Relaxed structures: Cd2SeTe

A uniaxial stress strained Cd2SeTe along [0001]. Positive strain is tensile. Indices refer to the conventional cell of the ordered crystal (R3m). On the cubic axes of the simpler crystal in which Se and Te aren't told apart, [0001] is of the type <111>. The atoms and the rest of the lattice relaxed, so that the only stress is the imposed one.

Cd2SeTe (R3m), -2% uniaxial strain along [0001], relaxed in r2SCAN (VASP):
{"group": "R3m", "cell": {"a": 4.517, "c": 21.558}, "sites": [["Cd", "3a", 0, 0, 0.0006], ["Cd", "3a", 0, 0, 0.5111], ["Se", "3a", 0, 0, 0.878], ["Te", "3a", 0, 0, 0.3802]]}

Cd2SeTe (R3m), -2% uniaxial strain along [0001], relaxed in PBEsol (Quantum ESPRESSO):
{"group": "R3m", "cell": {"a": 4.481, "c": 21.384}, "sites": [["Cd", "3a", 0, 0, 0.4887], ["Cd", "3a", 0, 0, 0.9996], ["Se", "3a", 0, 0, 0.1221], ["Te", "3a", 0, 0, 0.6196]]}

Cd2SeTe (R3m), -1% uniaxial strain along [0001], relaxed in r2SCAN (VASP):
{"group": "R3m", "cell": {"a": 4.504, "c": 21.778}, "sites": [["Cd", "3a", 0, 0, 0.0002], ["Cd", "3a", 0, 0, 0.5105], ["Se", "3a", 0, 0, 0.8786], ["Te", "3a", 0, 0, 0.3807]]}

Cd2SeTe (R3m), -1% uniaxial strain along [0001], relaxed in PBEsol (Quantum ESPRESSO):
{"group": "R3m", "cell": {"a": 4.467, "c": 21.602}, "sites": [["Cd", "3a", 0, 0, 0.4893], ["Cd", "3a", 0, 0, 0], ["Se", "3a", 0, 0, 0.1215], ["Te", "3a", 0, 0, 0.6192]]}

Cd2SeTe (R3m), +1% uniaxial strain along [0001], relaxed in r2SCAN (VASP):
{"group": "R3m", "cell": {"a": 4.476, "c": 22.218}, "sites": [["Cd", "3a", 0, 0, 0.5096], ["Cd", "3a", 0, 0, 0.9994], ["Se", "3a", 0, 0, 0.8796], ["Te", "3a", 0, 0, 0.3814]]}

Cd2SeTe (R3m), +1% uniaxial strain along [0001], relaxed in PBEsol (Quantum ESPRESSO):
{"group": "R3m", "cell": {"a": 4.44, "c": 22.039}, "sites": [["Cd", "3a", 0, 0, 0.5097], ["Cd", "3a", 0, 0, 0.9993], ["Se", "3a", 0, 0, 0.8795], ["Te", "3a", 0, 0, 0.3815]]}

Cd2SeTe (R3m), +2% uniaxial strain along [0001], relaxed in r2SCAN (VASP):
{"group": "R3m", "cell": {"a": 4.463, "c": 22.438}, "sites": [["Cd", "3a", 0, 0, 0.0009], ["Cd", "3a", 0, 0, 0.4909], ["Se", "3a", 0, 0, 0.12], ["Te", "3a", 0, 0, 0.6182]]}

Cd2SeTe (R3m), +2% uniaxial strain along [0001], relaxed in PBEsol (Quantum ESPRESSO):
{"group": "R3m", "cell": {"a": 4.426, "c": 22.257}, "sites": [["Cd", "3a", 0, 0, 0.0011], ["Cd", "3a", 0, 0, 0.4908], ["Se", "3a", 0, 0, 0.12], ["Te", "3a", 0, 0, 0.6181]]}

Cd2SeTe (R3m), +2% uniaxial strain along [0001], other dimensions held, relaxed in r2SCAN (VASP):
{"group": "R3m", "cell": {"a": 4.49, "c": 22.438}, "sites": [["Cd", "3a", 0, 0, 0.0007], ["Cd", "3a", 0, 0, 0.4907], ["Se", "3a", 0, 0, 0.1201], ["Te", "3a", 0, 0, 0.6185]]}

Cd2SeTe (R3m), +2% uniaxial strain along [0001], other dimensions held, relaxed in PBEsol (Quantum ESPRESSO):
{"group": "R3m", "cell": {"a": 4.453, "c": 22.257}, "sites": [["Cd", "3a", 0, 0, 0.0009], ["Cd", "3a", 0, 0, 0.4906], ["Se", "3a", 0, 0, 0.1202], ["Te", "3a", 0, 0, 0.6184]]}
